Computed properties of CsFeS2O8 (P-3)

The starting structure is Materials Project mp-560628.

r2SCAN: meta-GGA DFT (our DFT code), gave the structure
PBEsol: plane-wave DFT (our DFT code), relaxed for itself
PET-OMat-S: machine-learned potential, relaxed for itself

Computing times, on virtual CPUs of a shared AMD EPYC server
Method | k-points | One run
r2SCAN (our DFT code) | 6×6×3 | 84 s on 1 CPU
r2SCAN (VASP) | 6×6×3 | not given
PBEsol (our DFT code) | 6×6×3 | 44 s on 1 CPU
r2SCAN-L (VASP) | 6×6×3 | not given
revTPSS (VASP) | 6×6×3 | not given
HSE06 (our DFT code) | 3×3×2 | 87 s on 1 CPU
HSE06 (VASP) | 3×3×2 | not given
N12-SX (VASP) | 3×3×2 | not given
PET-OMat-S | n/a | under 1 s on 1 CPU
PBEsol+DMFT (w2dynamics) | 8×8×4 | not given
One run is the wall time to compute the 12-atom cell from scratch, at fixed geometry with those k-points, plus any analysis of its bands, orbitals and charges, which differs between methods. DMFT's k-points and times are for primitive cells, which can have fewer atoms, and one run covers its bands and all the iterations of its loop.

r2SCAN often misses the gap of magnetic compounds like this one. The formation energy's elemental references include the S8 molecule. Bulk CsFeS2O8 was computed with parallel spins. At its relaxed geometry under PBEsol, the lower of two antiparallel starts ends about 25 meV per magnetic atom lower, so the moment, gap and stability given are not the ground state's.

The crystal is trigonal (P-3). Its primitive cell in POSCAR format:
CsFeS2O8
1.0
2.4604 4.2615 0
-4.9208 0 0
0 0 8.7963
O S Fe Cs
8 2 1 1
Direct
0.6667 0.3333 0.1443
0.3333 0.6667 0.8557
0.3607 0.2842 0.3664
0.6393 0.7158 0.6336
0.7158 0.0765 0.3664
0.2842 0.9235 0.6336
0.9235 0.6393 0.3664
0.0765 0.3607 0.6336
0.6667 0.3333 0.3096
0.3333 0.6667 0.6904
0 0 0.5
0 0 0

Cs has 6 O at 3.11 Å; Fe has 6 O at 2.00 Å; S has 4 O at 1.45 to 1.49 Å.

At 0 K, PBEsol finds no imaginary vibration at the zone centre.

Property | Method and value
Formation energy (eV/atom) | r2SCAN gives −1.711, PBEsol gives −1.586
Bulk modulus (GPa) | PBEsol gives 26, PET-OMat-S gives 25
Shear modulus (GPa) | PBEsol gives 20, PET-OMat-S gives 21